Crystal record: Au6In4SnBi (C2/m)

The starting structure is that of Au5Sn (R32), with 1/2 of the Sn replaced by Bi and 2/5 of the Au replaced by In in one ordered arrangement.

The geometry is from PBE (420 eV cutoff) under symmetry constraints.

Computing times, on virtual CPUs of a shared Intel Xeon (Granite Rapids) server
Method | k-points | One run
PBE | 7×7×4 | 4.1 min on 2 CPUs
r2SCAN | 7×7×4 | 3.1 min on 2 CPUs
One run is the wall time to compute the 12-atom cell from scratch, at fixed geometry with those k-points, plus any analysis of its bands, orbitals and charges, which differs between methods.

The density of states is a broadened average over interpolated bands, and can be 20% or more from the value at the Fermi level itself. The k-mesh alone can make changes of about 3% in the density of states, so its trend here is hardly resolved.

The crystal is monoclinic (C2/m). Its primitive cell in POSCAR format:
Au6In4SnBi
1.0
6.1499 -4.7599 2.5152
6.1499 -4.7599 -2.5152
-0.5396 9.518 0
In Sn Au Bi
4 1 6 1
Direct
0.324 0.1573 0.5786
0.3468 0.1801 0.9272
0.8199 0.6532 0.0728
0.8427 0.676 0.4214
0.5833 0.4167 0.5
0.0888 0.9221 0.6681
0.8279 0.6612 0.7477
0.5752 0.4085 0.8073
0.5915 0.4248 0.1927
0.3388 0.1721 0.2523
0.0779 0.9112 0.3319
0.0833 0.9167 0

Property | PBE
Formation energy (eV/atom) | −0.076
Volume per atom (Å³) | 23.46
Density of states within 0.4 eV of E_F (states/eV per atom) | 0.39
Highest phonon at Γ (cm⁻¹) | 138

It has no band gap in PBE. The machine-learned potential MACE-MPA-0 has no result, as it relaxes the parent to another structure.

At 0 K, PBE finds almost no stiffness against one strain.